BaSrMg2 (P4/mmm)

This crystal was modelled from BaMg (Pmma) by replacing 50% of the Ba by Sr in an ordered pattern.

The geometry is from PBEsol (420 eV cutoff) under symmetry constraints. Values from the hybrid HSE06, the machine-learned potential PET-OMAD-S and r2SCAN follow a separate relaxation.

Computing times, on virtual CPUs of a shared AMD EPYC server
Method | k-points | One run
PBEsol | 6×6×6 | 30 s on 1 CPU
r2SCAN | 6×6×6 | 29 s on 1 CPU
HSE06 | 5×5×5 | 37 s on 6 CPUs
HSEsol | 5×5×5 | 38 s on 6 CPUs
PET-OMAD-S | n/a | under 1 s on 1 CPU
One run is the wall time to compute the 8-atom cell from scratch, at fixed geometry with those k-points, plus any analysis of its bands, orbitals and charges, which differs between methods.

HSE06 tends to make a metal's bands too wide and its moments too large, so a GGA is often nearer to measurement. The density of states is a broadened average over interpolated bands, and can be 20% or more from the value at the Fermi level itself.

The crystal is tetragonal (P4/mmm). Its 8-atom cell in extended XYZ format, in Å:
8
Lattice="-5.9231 4.2347 -0.0657 5.9231 4.2347 0.0657 -0.0657 -4.2347 -5.9231" pbc="T T T"
Mg -1.497 2.117 -1.497
Mg 4.426 2.117 -1.431
Mg 1.431 -2.117 -4.426
Mg 1.431 2.117 -4.426
Sr -1.53 0 -4.459
Sr 1.464 4.235 -1.464
Ba 4.393 0 -4.393
Ba 1.464 0 -1.464

Property | PBEsol | HSE06 | PET-OMAD-S | r2SCAN
Formation energy (eV/atom) | −0.061 | −0.050 | −0.044 | −0.041
Volume per atom (Å³) | 37.14 | 39.76 | 37.11 | 39.34
Bulk modulus (GPa) | 19 | 18 | 18 | 18
Density of states within 0.4 eV of E_F (states/eV per atom) | 0.91 | 0.82 | n/a | 0.89
Shear modulus (GPa) | 12 | 12 | 10 | 11
Debye temperature from elasticity (K) | 193 | 202 | 183 | 190

It has no band gap in PBEsol. It has none in HSE06 or HSEsol either.

At 0 K, PBEsol finds no imaginary vibration at the zone centre. Its PBEsol energy of mixing from BaMg and SrMg in the Pmma structure is +4 meV/atom.